Tetragonal MnFeNi2 from first principles

The starting structure is that of NiMn (P4/mmm), with 1/2 of the Mn replaced by Fe in one ordered arrangement.

PBEsol: plane-wave DFT (Quantum ESPRESSO), gave the structure
MACE-MPA-0: machine-learned potential, relaxed for itself
r2SCAN: meta-GGA DFT (Quantum ESPRESSO), at the PBEsol geometry

Computing times, on virtual CPUs of a shared server
Method | k-points | One run
PBEsol (Quantum ESPRESSO) | 11×11×11 | 88 s on 8 CPUs
r2SCAN (Quantum ESPRESSO) | 11×11×11 | 4.5 min on 12 CPUs
MACE-MPA-0 | n/a | under 1 s on 1 CPU
One run is the wall time to compute the 4-atom cell from scratch, at fixed geometry with those k-points, plus any analysis of its bands, orbitals and charges, which differs between methods.

The density of states is a broadened average over interpolated bands, and can be 20% or more from the value at the Fermi level itself. The formation energy's elemental references include antiferromagnetic fcc Mn. Bulk MnFeNi2 was computed with parallel spins. At its relaxed geometry under PBEsol, the lower of two antiparallel starts ends about 55 meV per magnetic atom lower, so the moment, gap and stability given are not the ground state's.

data_MnFeNi2
_symmetry_space_group_name_H-M 'P4/mmm'
_symmetry_Int_Tables_number 123
_cell_length_a 3.487
_cell_length_b 3.487
_cell_length_c 3.531
_cell_angle_alpha 90
_cell_angle_beta 90
_cell_angle_gamma 90
loop_
_atom_site_label
_atom_site_fract_x
_atom_site_fract_y
_atom_site_fract_z
Mn1 0.5 0.5 0
Fe1 0 0 0
Ni1 0 0.5 0.5

Formation energy (eV/atom): PBEsol gives 0.017, MACE-MPA-0 gives −0.059
Spin moment per atom (μB): PBEsol gives 1.37, r2SCAN gives 1.95
Volume per atom (Å³): PBEsol gives 10.74, MACE-MPA-0 gives 11.57
Bulk modulus (GPa): MACE-MPA-0 gives 165
Density of states at E_F (states/eV per atom): PBEsol gives 1.27, r2SCAN gives 0.57
Highest phonon at Γ (cm⁻¹): MACE-MPA-0 gives 275

It has no band gap in PBEsol, and the states at the Fermi level are mainly Mn d, Ni d and Fe d. All-electron PBEsol in the program Elk has no result, as it failed a test of convergence.

At 0 K, PBEsol in the program VASP finds no imaginary vibration at the zone centre.